Relaxed structures: CsLi3Ta4S12

In CsLi3Ta4S12, a fraction x of the Ta atoms was replaced by Nb. Every composition used one cell of 20 atoms with 4 of these sites, and the atoms and the lattice relaxed.

CsLi3Ta4S12 (Im-3), unstable to distortion according to a learned potential, relaxed in HSE06 (VASP):
{"group": "Im-3", "cell": {"a": 9.235}, "sites": [["Cs", "2a", 0, 0, 0], ["Li", "6b", 0, 0, 0.5], ["S", "24g", 0, 0.3085, 0.1901], ["Ta", "8c", 0.25, 0.25, 0.25]]}

CsLi3Ta3NbS12 (R-3), unstable to distortion according to a learned potential, relaxed in PBEsol (VASP):
{"group": "R-3", "cell": {"a": 12.996, "c": 7.959}, "sites": [["Cs", "3a", 0, 0, 0], ["Li", "9e", 0, 0.5, 0], ["Nb", "3b", 0, 0, 0.5], ["S", "18f", 0.0229, 0.1664, 0.6685], ["S", "18f", 0.0408, 0.2692, 0.0813], ["Ta", "9d", 0, 0.5, 0.5]]}

CsLi3Ta3NbS12 (R-3), unstable to distortion according to a learned potential, relaxed in r2SCAN (VASP):
{"group": "R-3", "cell": {"a": 13.125, "c": 8.034}, "sites": [["Cs", "3a", 0, 0, 0], ["Li", "9e", 0, 0.5, 0], ["Nb", "3b", 0, 0, 0.5], ["S", "18f", 0.0241, 0.1669, 0.6682], ["S", "18f", 0.04, 0.2692, 0.0798], ["Ta", "9d", 0, 0.5, 0.5]]}

CsLi3Ta2Nb2S12 (C2/m), unstable to distortion according to a learned potential, relaxed in PBEsol (VASP):
{"group": "C2/m", "cell": {"a": 12.992, "b": 9.188, "c": 9.189, "beta": 134.99}, "sites": [["Cs", "2a", 0, 0, 0], ["Li", "2b", 0, 0.5, 0], ["Li", "2c", 0, 0, 0.5], ["Li", "2d", 0, 0.5, 0.5], ["Nb", "4f", 0.25, 0.25, 0.5], ["S", "4i", 0.1871, 0, 0.877], ["S", "4i", 0.1889, 0, 0.4978], ["S", "8j", 0.0005, 0.3095, 0.8126], ["S", "8j", 0.1904, 0.3121, 0.6913], ["Ta", "4e", 0.25, 0.25, 0]]}

CsLi3Ta2Nb2S12 (C2/m), unstable to distortion according to a learned potential, relaxed in r2SCAN (VASP):
{"group": "C2/m", "cell": {"a": 13.124, "b": 9.282, "c": 9.283, "beta": 134.98}, "sites": [["Cs", "2a", 0, 0, 0], ["Li", "2b", 0, 0.5, 0], ["Li", "2c", 0, 0, 0.5], ["Li", "2d", 0, 0.5, 0.5], ["Nb", "4e", 0.25, 0.25, 0], ["S", "4i", 0.1906, 0.5, 0.5019], ["S", "4i", 0.1914, 0.5, 0.8815], ["S", "8j", 0.0011, 0.1894, 0.3101], ["S", "8j", 0.1894, 0.309, 0.1902], ["Ta", "4f", 0.25, 0.25, 0.5]]}

CsLi3TaNb3S12 (R-3), unstable to distortion according to a learned potential, relaxed in PBEsol (VASP):
{"group": "R-3", "cell": {"a": 12.994, "c": 7.956}, "sites": [["Cs", "3a", 0, 0, 0], ["Li", "9e", 0, 0.5, 0], ["Nb", "9d", 0, 0.5, 0.5], ["S", "18f", 0.0213, 0.8561, 0.6681], ["S", "18f", 0.0403, 0.7715, 0.0809], ["Ta", "3b", 0, 0, 0.5]]}

CsLi3TaNb3S12 (R-3), unstable to distortion according to a learned potential, relaxed in r2SCAN (VASP):
{"group": "R-3", "cell": {"a": 13.131, "c": 8.045}, "sites": [["Cs", "3a", 0, 0, 0], ["Li", "9e", 0, 0.5, 0], ["Nb", "9d", 0, 0.5, 0.5], ["S", "18f", 0.0224, 0.857, 0.6673], ["S", "18f", 0.0397, 0.7706, 0.0798], ["Ta", "3b", 0, 0, 0.5]]}

CsLi3Nb4S12 (Im-3), unstable to distortion according to a learned potential, relaxed in PBEsol (VASP):
{"group": "Im-3", "cell": {"a": 9.187}, "sites": [["Cs", "2a", 0, 0, 0], ["Li", "6b", 0, 0, 0.5], ["Nb", "8c", 0.25, 0.25, 0.25], ["S", "24g", 0, 0.3097, 0.1874]]}

CsLi3Nb4S12 (Im-3), unstable to distortion according to a learned potential, relaxed in r2SCAN (VASP):
{"group": "Im-3", "cell": {"a": 9.29}, "sites": [["Cs", "2a", 0, 0, 0], ["Li", "6b", 0, 0, 0.5], ["Nb", "8c", 0.25, 0.25, 0.25], ["S", "24g", 0, 0.3094, 0.1888]]}
